ScAl3BN5 (R3m)

ScAl3BN5 was built from InAl3BN5 (R3m; itself made from AlN by substitution) by replacing In by Sc.

We optimised the atoms and lattice with plane-wave HSE06 in VASP, keeping the symmetry. For comparison we relaxed it with r2SCAN (VASP) and the machine-learned potential PET-OMAD-S.

Computing times, on virtual CPUs of a shared Intel Xeon server
Method | k-points | One run
HSE06 (VASP) | 5×5×5 | 20 min on 16 CPUs
r2SCAN (VASP) | 10×10×10 | 3.5 min on 2 CPUs
TASK (VASP) | 10×10×10 | 7.7 min on 1 CPU
mBJ (VASP) | 10×10×10 | 37 min on 1 CPU
HSE06+BSE (VASP) | 9×9×9 | 74 min on 16 CPUs
PET-OMAD-S | n/a | under 1 s on 1 CPU
One run is the wall time to compute the 10-atom cell from scratch, at fixed geometry with those k-points, plus any analysis of its bands, orbitals and charges, which differs between methods. Semilocal runs correct the energies, forces and stresses of HSE06 (VASP) for a coarse k-mesh, and a single run's time leaves them out. The time of a method with +BSE in its name includes its semilocal bands and screening, but not the run whose gap it borrows.

A machine-learned potential finds that this structure, once disturbed, distorts and gains at least 147 meV per atom. The HSE06 k-mesh is coarse, which can put its gap about 0.05 eV off.

The crystal is trigonal (R3m). Its primitive cell in POSCAR format:
ScAl3BN5
1.0
3.064 0 0
-1.532 -2.6535 0
0 1.769 -12.6203
B N Al Sc
1 5 3 1
Direct
0.1928 0.3857 0.5785
0.3533 0.7065 0.0598
0.7534 0.5068 0.2602
0.1528 0.3057 0.4585
0.5398 0.0797 0.6195
0.9534 0.9068 0.8603
0.0027 0.0054 0.0081
0.4028 0.8056 0.2084
0.803 0.6059 0.4089
0.5959 0.1919 0.7878

Sc has 4 N at 1.99 to 2.12 Å; Al has 4 N at 1.87 to 1.89 Å; B has 4 N at 1.51 to 1.84 Å.

Property | Method and value
Band gap (eV) | HSE06 gives 4.00, r2SCAN gives 3.23
Formation energy (eV/atom) | HSE06 gives −1.222, r2SCAN gives −1.336, PET-OMAD-S gives −1.217
Volume per atom (Å³) | HSE06 gives 10.26, r2SCAN gives 10.31, PET-OMAD-S gives 10.28
Harmonic-mean electron mass (m_e) | r2SCAN gives 3.574
Harmonic-mean hole mass (m_e) | r2SCAN gives 0.68

In HSE06 the gap is indirect; the valence edge is mainly N p. Excitons were added by the Bethe-Salpeter equation (HSE06+BSE, in VASP), on r2SCAN bands moved rigidly to the gap of HSE06. In tests, such excitons' binding energies lay 10 to 90% above those of published calculations. The ions are held still. In a polar crystal their screening weakens the real binding, at times severalfold if it is well under 1 eV. The equation's k-mesh and limited bands can put its refractive index 5% off, or 10% near the absorption edge. HSE06's gap is often 1 to 3 eV too narrow in a wide-gap crystal, and about 1 eV in a thin film, which puts the excitons too low by as much, and an index up to 15% too high. In HSE06+BSE, the lowest direct exciton's binding energy is 0.75 eV, the lowest bright exciton's energy is 3.49 eV and the mean refractive index at 589 nm is 2.30. The binding energy counts from the smallest direct gap, and that exciton is bright.

At 0 K, PET-OMAD-S finds it unstable, with imaginary vibration at the zone centre (down to 47i cm⁻¹).